Relaxed structures: SnGe2STe2

Hydrostatic pressure was applied to SnGe2STe2. The atoms and the lattice relaxed at each pressure.

SnGe2STe2 (P3m1), relaxed in PBEsol (our DFT code):
{"group": "P3m1", "cell": {"a": 4.132, "c": 10.331}, "sites": [["Ge", "1a", 0, 0, 0.994], ["Ge", "1b", "1/3", "2/3", 0.335], ["S", "1b", "1/3", "2/3", 0.8282], ["Sn", "1c", "2/3", "1/3", 0.6984], ["Te", "1a", 0, 0, 0.482], ["Te", "1c", "2/3", "1/3", 0.1414]]}

SnGe2STe2 (P3m1), relaxed in r2SCAN-L (VASP):
{"group": "P3m1", "cell": {"a": 4.15, "c": 11.144}, "sites": [["Ge", "1a", 0, 0, 0.0037], ["Ge", "1b", "1/3", "2/3", 0.3433], ["S", "1b", "1/3", "2/3", 0.8173], ["Sn", "1c", "2/3", "1/3", 0.7028], ["Te", "1a", 0, 0, 0.4754], ["Te", "1c", "2/3", "1/3", 0.1364]]}

SnGe2STe2 (P3m1), at 1 GPa, relaxed in r2SCAN (our DFT code):
{"group": "P3m1", "cell": {"a": 4.137, "c": 10.719}, "sites": [["Ge", "1a", 0, 0, 0.0015], ["Ge", "1b", "1/3", "2/3", 0.3407], ["S", "1b", "1/3", "2/3", 0.8196], ["Sn", "1c", "2/3", "1/3", 0.7], ["Te", "1a", 0, 0, 0.478], ["Te", "1c", "2/3", "1/3", 0.1392]]}

SnGe2STe2 (P3m1), at 1 GPa, relaxed in PBEsol (our DFT code):
{"group": "P3m1", "cell": {"a": 4.112, "c": 10.206}, "sites": [["Ge", "1a", 0, 0, 0.6665], ["Ge", "1c", "2/3", "1/3", 0.0078], ["S", "1a", 0, 0, 0.1699], ["Sn", "1b", "1/3", "2/3", 0.3024], ["Te", "1b", "1/3", "2/3", 0.8577], ["Te", "1c", "2/3", "1/3", 0.5166]]}

SnGe2STe2 (P3m1), at 1 GPa, relaxed in r2SCAN-L (VASP):
{"group": "P3m1", "cell": {"a": 4.137, "c": 10.873}, "sites": [["Ge", "1a", 0, 0, 0.0009], ["Ge", "1b", "1/3", "2/3", 0.3418], ["S", "1b", "1/3", "2/3", 0.8195], ["Sn", "1c", "2/3", "1/3", 0.7015], ["Te", "1a", 0, 0, 0.4779], ["Te", "1c", "2/3", "1/3", 0.1374]]}

SnGe2STe2 (P3m1), at 2 GPa, relaxed in r2SCAN (our DFT code):
{"group": "P3m1", "cell": {"a": 4.12, "c": 10.529}, "sites": [["Ge", "1a", 0, 0, 0.9994], ["Ge", "1b", "1/3", "2/3", 0.3391], ["S", "1b", "1/3", "2/3", 0.8218], ["Sn", "1c", "2/3", "1/3", 0.6991], ["Te", "1a", 0, 0, 0.4797], ["Te", "1c", "2/3", "1/3", 0.14]]}

SnGe2STe2 (P3m1), at 2 GPa, relaxed in PBEsol (our DFT code):
{"group": "P3m1", "cell": {"a": 4.093, "c": 10.102}, "sites": [["Ge", "1a", 0, 0, 0.9906], ["Ge", "1b", "1/3", "2/3", 0.3323], ["S", "1b", "1/3", "2/3", 0.8318], ["Sn", "1c", "2/3", "1/3", 0.6968], ["Te", "1a", 0, 0, 0.4846], ["Te", "1c", "2/3", "1/3", 0.143]]}

SnGe2STe2 (P3m1), at 2 GPa, relaxed in r2SCAN-L (VASP):
{"group": "P3m1", "cell": {"a": 4.115, "c": 10.683}, "sites": [["Ge", "1a", 0, 0, 0.9998], ["Ge", "1b", "1/3", "2/3", 0.3406], ["S", "1b", "1/3", "2/3", 0.8207], ["Sn", "1c", "2/3", "1/3", 0.6999], ["Te", "1a", 0, 0, 0.4793], ["Te", "1c", "2/3", "1/3", 0.1388]]}

SnGe2STe2 (P3m1), at 4 GPa, relaxed in r2SCAN (our DFT code):
{"group": "P3m1", "cell": {"a": 4.087, "c": 10.258}, "sites": [["Ge", "1a", 0, 0, 0.9959], ["Ge", "1b", "1/3", "2/3", 0.3365], ["S", "1b", "1/3", "2/3", 0.8253], ["Sn", "1c", "2/3", "1/3", 0.6977], ["Te", "1a", 0, 0, 0.4822], ["Te", "1c", "2/3", "1/3", 0.1413]]}

SnGe2STe2 (P3m1), at 4 GPa, relaxed in PBEsol (our DFT code):
{"group": "P3m1", "cell": {"a": 4.059, "c": 9.934}, "sites": [["Ge", "1a", 0, 0, 0.9879], ["Ge", "1b", "1/3", "2/3", 0.3301], ["S", "1b", "1/3", "2/3", 0.8348], ["Sn", "1c", "2/3", "1/3", 0.6956], ["Te", "1a", 0, 0, 0.4866], ["Te", "1c", "2/3", "1/3", 0.1441]]}

SnGe2STe2 (P3m1), at 4 GPa, relaxed in r2SCAN-L (VASP):
{"group": "P3m1", "cell": {"a": 4.091, "c": 10.362}, "sites": [["Ge", "1a", 0, 0, 0.9963], ["Ge", "1b", "1/3", "2/3", 0.3377], ["S", "1b", "1/3", "2/3", 0.8241], ["Sn", "1c", "2/3", "1/3", 0.6985], ["Te", "1a", 0, 0, 0.482], ["Te", "1c", "2/3", "1/3", 0.1404]]}
